Relaxed structures: MoSSe

In a sheet of strained MoSSe, one S atom in 12 was replaced by N, P or Cl. All runs used one cell of 36 atoms, in which the atoms relaxed at a fixed lattice.

A sheet of MoSSe, under +1% of biaxial strain in its plane, relaxed in PBEsol:
36
Lattice="0 11.1974 0 -9.6972 -5.5987 0 0 0 16.2649" pbc="T T F"
S -8.081 -4.666 6.53
S -6.465 -1.866 6.53
S -3.232 -1.866 6.53
S -8.081 0.933 6.53
S -4.849 0.933 6.53
S -1.616 0.933 6.53
S -6.465 3.732 6.53
S -3.232 3.732 6.53
S 0 3.732 6.53
S -4.849 6.532 6.53
S -1.616 6.532 6.53
S 0 9.331 6.53
Mo -8.081 -2.799 8.044
Mo -4.849 -2.799 8.044
Mo -6.465 0 8.044
Mo -3.232 0 8.044
Mo 0 0 8.044
Mo -8.081 2.799 8.044
Mo -4.849 2.799 8.044
Mo -1.616 2.799 8.044
Mo -6.465 5.599 8.044
Mo -3.232 5.599 8.044
Mo 0 5.599 8.044
Mo -1.616 8.398 8.044
Se -8.081 -4.666 9.731
Se -6.465 -1.866 9.731
Se -3.232 -1.866 9.731
Se -8.081 0.933 9.731
Se -4.849 0.933 9.731
Se -1.616 0.933 9.731
Se -6.465 3.732 9.731
Se -3.232 3.732 9.731
Se 0 3.732 9.731
Se -4.849 6.532 9.731
Se -1.616 6.532 9.731
Se 0 9.331 9.731

A sheet of MoSSe, under +1% of biaxial strain in its plane, relaxed in r2SCAN:
36
Lattice="0 11.1974 0 -9.6972 -5.5987 0 0 0 16.2649" pbc="T T F"
S -8.081 -4.666 6.52
S -6.465 -1.866 6.52
S -3.232 -1.866 6.52
S -8.081 0.933 6.52
S -4.849 0.933 6.52
S -1.616 0.933 6.52
S -6.465 3.732 6.52
S -3.232 3.732 6.52
S 0 3.732 6.52
S -4.849 6.532 6.52
S -1.616 6.532 6.52
S 0 9.331 6.52
Mo -8.081 -2.799 8.045
Mo -4.849 -2.799 8.045
Mo -6.465 0 8.045
Mo -3.232 0 8.045
Mo 0 0 8.045
Mo -8.081 2.799 8.045
Mo -4.849 2.799 8.045
Mo -1.616 2.799 8.045
Mo -6.465 5.599 8.045
Mo -3.232 5.599 8.045
Mo 0 5.599 8.045
Mo -1.616 8.398 8.045
Se -8.081 -4.666 9.739
Se -6.465 -1.866 9.739
Se -3.232 -1.866 9.739
Se -8.081 0.933 9.739
Se -4.849 0.933 9.739
Se -1.616 0.933 9.739
Se -6.465 3.732 9.739
Se -3.232 3.732 9.739
Se 0 3.732 9.739
Se -4.849 6.532 9.739
Se -1.616 6.532 9.739
Se 0 9.331 9.739

N substituting for S in a sheet of MoSSe, under +1% of biaxial strain in its plane, 1 in 12, spin-polarized, relaxed in PBEsol:
36
Lattice="0 11.1974 0 -9.6972 -5.5987 0 0 0 16.2649" pbc="T T F"
S -9.669 -1.906 6.521
S -6.493 -1.906 6.521
S -3.232 -1.866 6.497
S -8.081 0.933 6.497
S -4.849 0.933 6.497
S -1.567 0.929 6.521
S -3.233 3.733 6.497
S -9.677 3.777 6.521
S -6.486 3.777 6.521
S -4.898 6.527 6.521
S -1.616 6.532 6.497
N -8.081 -4.666 7.136
Mo -4.85 -2.8 8.018
Mo -9.694 -0.004 8.011
Mo -6.468 -0.004 8.011
Mo -3.227 -0.001 8.011
Mo -8.081 2.8 8.018
Mo -4.85 2.804 8.011
Mo -1.615 2.799 8.018
Mo -3.237 5.598 8.011
Mo -1.615 8.403 8.011
Mo -9.611 -5.549 8.062
Mo -8.081 -2.899 8.062
Mo -6.551 5.648 8.062
Se -9.695 -1.866 9.705
Se -6.467 -1.866 9.705
Se -3.228 -1.864 9.699
Se -8.081 0.928 9.699
Se -4.849 0.933 9.692
Se -1.615 0.932 9.705
Se -6.464 3.734 9.705
Se -3.236 3.735 9.699
Se -4.85 6.53 9.705
Se -1.616 6.532 9.692
Se -0.001 9.333 9.705
Se -8.081 -4.666 9.9

P substituting for S in a sheet of MoSSe, under +1% of biaxial strain in its plane, 1 in 12, spin-polarized, relaxed in PBEsol:
36
Lattice="0 11.1974 0 -9.6972 -5.5987 0 0 0 16.2649" pbc="T T F"
S -6.448 -1.854 6.526
S -3.221 -1.86 6.53
S -8.081 0.92 6.53
S -4.849 0.933 6.531
S -1.636 0.942 6.526
S -6.463 3.711 6.526
S -3.244 3.739 6.53
S -0.017 3.745 6.526
S -4.829 6.54 6.526
S -1.616 6.532 6.531
S -0.002 9.31 6.526
P -8.081 -4.666 6.586
Mo -8.081 -2.772 8.033
Mo -4.838 -2.793 8.038
Mo -6.458 0.001 8.047
Mo -3.237 0.005 8.047
Mo -0.023 -0.014 8.033
Mo -8.081 2.787 8.038
Mo -4.851 2.793 8.047
Mo -1.627 2.806 8.038
Mo -6.441 5.585 8.033
Mo -3.228 5.604 8.047
Mo -0.007 5.6 8.047
Mo -1.614 8.392 8.047
Se -8.081 -4.666 9.704
Se -6.453 -1.865 9.732
Se -3.228 -1.864 9.732
Se -8.081 0.928 9.732
Se -4.849 0.933 9.737
Se -1.623 0.943 9.732
Se -9.692 3.721 9.732
Se -6.47 3.721 9.732
Se -3.237 3.735 9.732
Se -0.012 3.733 9.732
Se -4.842 6.542 9.732
Se -1.616 6.532 9.737

Cl substituting for S in a sheet of MoSSe, under +1% of biaxial strain in its plane, 1 in 12, relaxed in PBEsol:
36
Lattice="0 11.1974 0 -9.6972 -5.5987 0 0 0 16.2649" pbc="T T F"
Cl -8.081 -4.666 6.463
S -3.241 -1.871 6.541
S -6.455 -1.848 6.532
S -8.081 0.943 6.541
S -4.849 0.933 6.542
S -1.637 0.933 6.532
S -6.454 3.715 6.532
S -3.224 3.728 6.541
S -0.01 3.751 6.532
S -4.828 6.531 6.532
S -1.616 6.532 6.542
S -0.011 9.313 6.532
Mo -4.857 -2.804 8.049
Mo -8.081 -2.748 8.035
Mo -9.691 -0.001 8.047
Mo -6.471 -0.001 8.047
Mo -3.228 -0.005 8.047
Mo -0.045 -0.026 8.035
Mo -8.081 2.809 8.049
Mo -4.846 2.806 8.047
Mo -1.608 2.795 8.049
Mo -6.42 5.573 8.035
Mo -3.237 5.593 8.047
Mo -1.619 8.404 8.047
Se -8.081 -4.666 9.677
Se -9.69 -1.864 9.734
Se -6.472 -1.864 9.734
Se -3.239 -1.87 9.734
Se -8.081 0.94 9.734
Se -4.849 0.933 9.736
Se -1.614 0.925 9.734
Se -6.459 3.738 9.734
Se -3.226 3.729 9.734
Se -4.85 6.524 9.734
Se -1.616 6.532 9.736
Se -0.006 9.337 9.734

Cl substituting for S in a sheet of MoSSe, under +1% of biaxial strain in its plane, 1 in 12, relaxed in r2SCAN:
36
Lattice="0 11.1974 0 -9.6972 -5.5987 0 0 0 16.2649" pbc="T T F"
Cl -8.081 -4.666 6.426
S -3.24 -1.871 6.532
S -6.456 -1.849 6.523
S -8.081 0.942 6.532
S -4.849 0.933 6.534
S -1.636 0.932 6.523
S -6.454 3.716 6.523
S -3.224 3.728 6.532
S -0.009 3.75 6.523
S -4.829 6.531 6.523
S -1.616 6.532 6.534
S -0.011 9.314 6.523
Mo -8.081 -2.744 8.038
Mo -9.691 -0.001 8.05
Mo -6.471 -0.001 8.05
Mo -3.228 -0.004 8.05
Mo -0.048 -0.028 8.038
Mo -4.847 2.805 8.05
Mo -6.417 5.571 8.038
Mo -3.236 5.594 8.05
Mo -1.618 8.404 8.05
Mo -4.858 -2.805 8.051
Mo -8.081 2.81 8.051
Mo -1.607 2.794 8.051
Se -8.081 -4.666 9.679
Se -9.69 -1.863 9.744
Se -6.472 -1.863 9.744
Se -3.239 -1.87 9.743
Se -8.081 0.941 9.743
Se -4.849 0.933 9.745
Se -1.615 0.925 9.744
Se -6.458 3.738 9.744
Se -3.226 3.729 9.743
Se -4.85 6.524 9.744
Se -1.616 6.532 9.745
Se -0.006 9.336 9.744
